Pd2AgSn (P-6m2)

This crystal was built from Pd2AgIn (P-6m2; itself made from In by substitution) by replacing In by Sn.

Method
VASP relaxed the cell in PBEsol, with PBE PAW potentials (Pd, Ag, Sn_d), a 450 eV cutoff, Gaussian smearing of 0.1 eV. A copy was also relaxed with the machine-learned potential PET-MAD-S 1.6.

Computing times, on virtual CPUs of a shared server
Method | k-points | One run
PBEsol (VASP) | 13×13×4 | not given
r2SCAN (GPAW) | 13×13×4 | 7.5 min on 4 CPUs
PET-MAD-S 1.6 | n/a | under 1 s on 1 CPU
One run is the wall time to compute the 4-atom cell from scratch, at fixed geometry with those k-points, plus any analysis of its bands, orbitals and charges, which differs between methods.

The plasma energy is the unscreened one, from the bands' slopes on the Fermi surface, which was sampled on a fine grid of its own, and not on the k-mesh. It is not the plasmon's energy, which is shifted by transitions between bands. Among metals that have been measured, Drude fits to optical data mostly come within 10% of such values for simple and noble metals. They are up to about 40% lower for transition metals and their compounds, and lower still for strongly correlated ones. The mean over directions is a root mean square. The product ρλ of resistivity and mean free path follows from the Fermi surface alone, which was sampled on a fine grid of its own, and not on the k-mesh. It assumes one mean free path λ for all electrons, and gives neither ρ nor λ by itself. The smaller it is, the less resistivity a thin film's or wire's surfaces add. As a guide to real films it is rough: among metals that have been measured, fits to resistivity against thickness match it for some, and are larger for most, at times tenfold. The mean over directions is a harmonic one.

Structure
{"space_group": "P-6m2 (No. 187)", "abc_angstrom": [3.121, 3.121, 8.213], "angles": [90, 90, 120], "sites": [["Pd", "2i", 0.6667, 0.3333, 0.2412], ["Ag", "1d", 0.3333, 0.6667, 0.5], ["Sn", "1a", 0, 0, 0]]}

Properties
Property | Method and value
Formation energy (eV/atom) | PBEsol gives −0.190, PET-MAD-S 1.6 gives −0.162
Volume per atom (Å³) | PBEsol gives 17.32, PET-MAD-S 1.6 gives 17.91
Drude plasma energy (mean over directions), in eV | PBEsol gives 5.66
Resistivity times mean free path, ρλ (mean over directions), in 10⁻¹⁶ Ω m² | PBEsol gives 12.6

It has no band gap in PBEsol.

Stability
At 0 K, PBEsol finds no imaginary vibration at the zone centre.